Orthorhombic La2OSe2 from first principles

The starting structure is a calculated one from the Alexandria database (agm005843775).

HSE06: hybrid DFT (our DFT code), gave the structure
r2SCAN: meta-GGA DFT (our DFT code), relaxed for itself
MACE-MPA-0: machine-learned potential, relaxed for itself
TM: meta-GGA DFT (VASP), relaxed for itself

Computing times, on virtual CPUs of a shared AMD EPYC server
Method | k-points | One run
HSE06 (our DFT code) | 6×6×6 | 77 s on 8 CPUs
r2SCAN (our DFT code) | 6×6×6 | 90 s on 1 CPU
TM (VASP) | 6×6×6 | not given
r2SCAN+D3(BJ)-ATM (our DFT code) | 6×6×6 | 76 s on 2 CPUs
DD-PBE0+SOC (our DFT code) | 4×4×4 | 3.2 min on 8 CPUs
MACE-MPA-0 | n/a | under 1 s on 1 CPU
One run is the wall time to compute the 10-atom cell from scratch, at fixed geometry with those k-points, plus any analysis of its bands, orbitals and charges, which differs between methods. One run of DD-PBE0+SOC (our DFT code) leaves out the run for its permittivity.

TM is Tao and Mo's meta-GGA, which comes from an expansion of the density matrix. TM typically makes a semiconductor's gap 1.0 eV too narrow.

Orthorhombic, Ibam (No. 72), with a = 6.632 Å, b = 12.102 Å, c = 6.061 Å
O 4a (0, 0, 1/4)
Se 8j (0.334, 0.1455, 0)
La 8j (0.298, 0.3953, 0)

La has 2 O at 2.39 and 5 Se at 3.03 to 3.19 Å.

Band gap (eV): HSE06 gives 1.48, r2SCAN gives 1.16, TM gives 0.73
Formation energy (eV/atom): HSE06 gives −2.776, r2SCAN gives −2.873, MACE-MPA-0 gives −2.646, TM gives −2.666
Volume per atom (Å³): HSE06 gives 24.32, r2SCAN gives 24.50, MACE-MPA-0 gives 24.33, TM gives 24.00
Bulk modulus (GPa): MACE-MPA-0 gives 73
Harmonic-mean electron mass (m_e): r2SCAN gives 0.439
Harmonic-mean hole mass (m_e): r2SCAN gives 0.52
Shear modulus (GPa): MACE-MPA-0 gives 27
Debye temperature from elasticity (K): MACE-MPA-0 gives 242
Highest TO phonon at Γ (cm⁻¹): MACE-MPA-0 gives 395

In HSE06 the gap is indirect.

At 0 K, PBEsol in our DFT code finds no imaginary vibration at the zone centre.